Relaxed structures: Y2Sc2Al3N7

Shear strain was applied to Y2Sc2Al3N7 between [1-100] and [0001]. The strain is the decrease of the right angle between them, in hundredths of a radian. Indices refer to the conventional cell of the ordered crystal (R-3m). Only the atoms relaxed in the strained cells.

Y2Sc2Al3N7 (R-3m), +1.8% shear strain between [1-100] and [0001], relaxed in PBE (Quantum ESPRESSO):
{"group": "C2/m", "cell": {"a": 5.48, "b": 3.164, "c": 18.018, "beta": 94.79}, "sites": [["Al", "2d", 0, 0.5, 0.5], ["Al", "4i", 0.1439, 0.5, 0.9352], ["N", "2a", 0, 0, 0], ["N", "4i", 0.0696, 0.5, 0.7084], ["N", "4i", 0.1437, 0, 0.4369], ["N", "4i", 0.2117, 0.5, 0.1271], ["Sc", "4i", 0.2129, 0, 0.6355], ["Y", "4i", 0.0713, 0, 0.209]]}

Y2Sc2Al3N7 (R-3m), +3.6% shear strain between [1-100] and [0001], relaxed in PBE (Quantum ESPRESSO):
{"group": "C2/m", "cell": {"a": 5.481, "b": 3.164, "c": 17.988, "beta": 93.76}, "sites": [["Al", "2d", 0, 0.5, 0.5], ["Al", "4i", 0.1432, 0.5, 0.9351], ["N", "2a", 0, 0, 0], ["N", "4i", 0.0697, 0.5, 0.7084], ["N", "4i", 0.142, 0, 0.4369], ["N", "4i", 0.2141, 0.5, 0.1271], ["Sc", "4i", 0.2139, 0, 0.6355], ["Y", "4i", 0.0729, 0, 0.2091]]}

Y2Sc2Al3N7 (R-3m), +5.4% shear strain between [1-100] and [0001], relaxed in PBE (Quantum ESPRESSO):
{"group": "C2/m", "cell": {"a": 5.482, "b": 3.164, "c": 17.959, "beta": 92.74}, "sites": [["Al", "2d", 0, 0.5, 0.5], ["Al", "4i", 0.1427, 0.5, 0.9351], ["N", "2a", 0, 0, 0], ["N", "4i", 0.0698, 0.5, 0.7084], ["N", "4i", 0.1403, 0, 0.4368], ["N", "4i", 0.2162, 0.5, 0.1272], ["Sc", "4i", 0.2148, 0, 0.6355], ["Y", "4i", 0.0744, 0, 0.2091]]}
